Fe3Rh3SiGe2 (P-6)

This crystal was built from MnRhGe (P-62m) by replacing Mn by Fe, then replacing 33.3% of the Ge by Si in an ordered pattern.

Method
GPAW relaxed the cell in PBEsol, with GPAW's PBE PAW data sets, plane waves to 550 eV, Gaussian smearing of 0.1 eV. That geometry also served for r2SCAN (VASP). A copy was also relaxed with the machine-learned potential SevenNet-l3i5.

Computing times, on virtual CPUs of a shared Intel Xeon server
Method | k-points | One run
PBEsol (GPAW) | 6×6×10 | 2.1 min on 4 CPUs
r2SCAN (VASP) | 6×6×10 | not given
SevenNet-l3i5 | n/a | under 1 s on 1 CPU
One run is the wall time to compute the 9-atom cell from scratch, at fixed geometry with those k-points, plus any analysis of its bands, orbitals and charges, which differs between methods.

A machine-learned potential finds that this structure, once disturbed, distorts and gains at least 21 meV per atom. The density of states is a broadened average over interpolated bands, and can be 20% or more from the value at the Fermi level itself. The spins were started parallel, and another order may lie lower.

Structure
Hexagonal, P-6 (No. 174), with a = 6.347 Å, c = 3.500 Å
Fe 3k (0.6026, 0.0165, 1/2)
Si 1e (2/3, 1/3, 0)
Ge 1c (1/3, 2/3, 0), 1b (0, 0, 1/2)
Rh 3j (0.2712, 0.0067, 0)

Stability
At 0 K, SevenNet-l3i5 finds no imaginary vibration in a supercell of 72 atoms.

Properties
Property | PBEsol | SevenNet-l3i5 | r2SCAN
Formation energy (eV/atom) | −0.298 | −0.352 | n/a
Spin moment per atom (μB) | 0.93 | n/a | 0.99
Volume per atom (Å³) | 13.57 | 14.22 | n/a
Bulk modulus (GPa) | n/a | 169 | n/a
Density of states within 0.4 eV of E_F (states/eV per atom) | 0.81 | n/a | 0.57

It has no band gap in PBEsol, and the states at the Fermi level are mainly Fe d and Rh d.